Cs2CrF4 (I4/mmm)

This crystal was derived from Cs2MnCl4 (I4/mmm) by replacing Cl by F, then replacing Mn by Cr.

How was it computed?
Structure relaxed by HSE06 in our DFT code. Also run on that structure: OFR2 (VASP). Relaxed separately: r2SCAN (our DFT code) and the machine-learned potential MACE-MPA-0.

Computing times, on virtual CPUs of a shared AMD EPYC server
Method | k-points | One run
HSE06 (our DFT code) | 4×4×4 | 57 s on 6 CPUs
r2SCAN (our DFT code) | 4×4×4 | 65 s on 1 CPU
OFR2 (VASP) | 4×4×4 | not given
r2SCAN+rVV10 (our DFT code) | 4×4×4 | 20 s on 2 CPUs
HSEsol (our DFT code) | 3×3×3 | 48 s on 2 CPUs
MACE-MPA-0 | n/a | under 1 s on 1 CPU
PBEsol+DMFT (w2dynamics) | 8×8×8 | not given
One run is the wall time to compute the 14-atom cell from scratch, at fixed geometry with those k-points, plus any analysis of its bands, orbitals and charges, which differs between methods. Semilocal runs correct the energies, forces and stresses of HSEsol (our DFT code) for a coarse k-mesh, and a single run's time leaves them out. DMFT's k-points and times are for primitive cells, which can have fewer atoms, and one run covers its bands and all the iterations of its loop.

A machine-learned potential finds that this structure, once disturbed, distorts and gains at least 19 meV per atom. OFR2 is an orbital-free form of r2SCAN, made for metals, which takes the density's Laplacian in place of the kinetic energy density. OFR2 typically makes a semiconductor's gap 1.0 eV too narrow. Bulk Cs2CrF4 was computed with one antiparallel order, which can lower its symmetry. At its relaxed geometry under PBEsol, the parallel order ends about 130 meV per magnetic atom lower, so the moment, gap and stability given are not the ground state's.

What does the calculation predict?
Property | HSE06 | r2SCAN | MACE-MPA-0 | OFR2
Band gap (eV) | 3.33 | 1.23 | n/a | 0.61
Formation energy (eV/atom) | −2.814 | −2.880 | n/a | n/a
Volume per atom (Å³) | 20.26 | 19.69 | 20.84 | n/a

Dynamical mean-field theory (PBEsol+DMFT in w2dynamics; U = 5.7 eV and J = 0.7 eV on Cr d; a static U of 12 eV on F p) describes the paramagnet at 600 K. Such results depend on U and J, and a gap is typically 0.6 eV off. The paramagnet is an insulator, whose states are 92% Cr d just below the gap and 89% just above. It has a gap of about 3.4 eV and unscreened d moments of up to 3.9 μB.

What is known of its stability?
At 0 K, HSE06 finds it unstable against strain.

Where are the atoms?
{"space_group": "I4/mmm (No. 139)", "abc_angstrom": [4.446, 4.446, 14.348], "angles": [90, 90, 90], "sites": [["F", "4c", 0, 0.5, 0], ["F", "4e", 0, 0, 0.1379], ["Cr", "2a", 0, 0, 0], ["Cs", "4e", 0, 0, 0.3559]]}

Cr has 6 F at 1.98 to 2.22 Å.